Relaxed structures: Hf2S3O

Biaxial strain was applied to Hf2S3O in the (001) plane. Positive strain is tensile. Indices refer to the conventional cell of the ordered crystal (P21). The atoms and the rest of the lattice relaxed, so that the only stress is the imposed one.

Hf2S3O (P21), relaxed in PBE (GPAW):
{"group": "P2_1", "cell": {"a": 5.844, "b": 5.983, "c": 6.601, "beta": 95.47}, "sites": [["Hf", "2a", 0.2616, 0.8071, 0.6227], ["Hf", "2a", 0.309, 0.2483, 0.9692], ["O", "2a", 0.4737, 0.9683, 0.8539], ["S", "2a", 0.0377, 0.1484, 0.6391], ["S", "2a", 0.0658, 0.6235, 0.8963], ["S", "2a", 0.4623, 0.9783, 0.3053]]}

Hf2S3O (P21), -2.4% biaxial strain in the (001) plane, relaxed in PBE (GPAW):
{"group": "P2_1", "cell": {"a": 5.704, "b": 5.839, "c": 6.729, "beta": 95.34}, "sites": [["Hf", "2a", 0.267, 0.8099, 0.6178], ["Hf", "2a", 0.307, 0.2473, 0.9704], ["O", "2a", 0.4792, 0.9698, 0.8514], ["S", "2a", 0.0261, 0.1469, 0.6447], ["S", "2a", 0.0688, 0.6265, 0.8926], ["S", "2a", 0.4583, 0.9736, 0.3024]]}

Hf2S3O (P21), -1.2% biaxial strain in the (001) plane, relaxed in PBE (GPAW):
{"group": "P2_1", "cell": {"a": 5.774, "b": 5.911, "c": 6.663, "beta": 95.37}, "sites": [["Hf", "2a", 0.264, 0.8082, 0.6204], ["Hf", "2a", 0.3081, 0.248, 0.9698], ["O", "2a", 0.4764, 0.9691, 0.8526], ["S", "2a", 0.0322, 0.1479, 0.6418], ["S", "2a", 0.0672, 0.6248, 0.8947], ["S", "2a", 0.46, 0.976, 0.3037]]}

Hf2S3O (P21), +1.2% biaxial strain in the (001) plane, relaxed in PBE (GPAW):
{"group": "P2_1", "cell": {"a": 5.914, "b": 6.055, "c": 6.542, "beta": 95.61}, "sites": [["Hf", "2a", 0.2592, 0.8062, 0.6248], ["Hf", "2a", 0.31, 0.2484, 0.9686], ["O", "2a", 0.4712, 0.9675, 0.8552], ["S", "2a", 0.043, 0.1488, 0.6365], ["S", "2a", 0.0645, 0.6224, 0.8977], ["S", "2a", 0.4651, 0.9807, 0.3069]]}

Hf2S3O (P21), +2.4% biaxial strain in the (001) plane, relaxed in PBE (GPAW):
{"group": "P2_1", "cell": {"a": 5.984, "b": 6.126, "c": 6.487, "beta": 95.78}, "sites": [["Hf", "2a", 0.2569, 0.8055, 0.627], ["Hf", "2a", 0.3109, 0.248, 0.9679], ["O", "2a", 0.4687, 0.9664, 0.8565], ["S", "2a", 0.0483, 0.1492, 0.6339], ["S", "2a", 0.0635, 0.6216, 0.8991], ["S", "2a", 0.4681, 0.9832, 0.3086]]}

Hf2S3O (P21), +2.4% biaxial strain in the (001) plane, other dimensions held, relaxed in PBE (GPAW):
{"group": "P2_1", "cell": {"a": 5.984, "b": 6.126, "c": 6.602, "beta": 95.6}, "sites": [["Hf", "2a", 0.2554, 0.8052, 0.6299], ["Hf", "2a", 0.3118, 0.2494, 0.9655], ["O", "2a", 0.4662, 0.9654, 0.8589], ["S", "2a", 0.046, 0.1491, 0.6347], ["S", "2a", 0.0611, 0.6216, 0.8979], ["S", "2a", 0.4692, 0.9833, 0.3084]]}
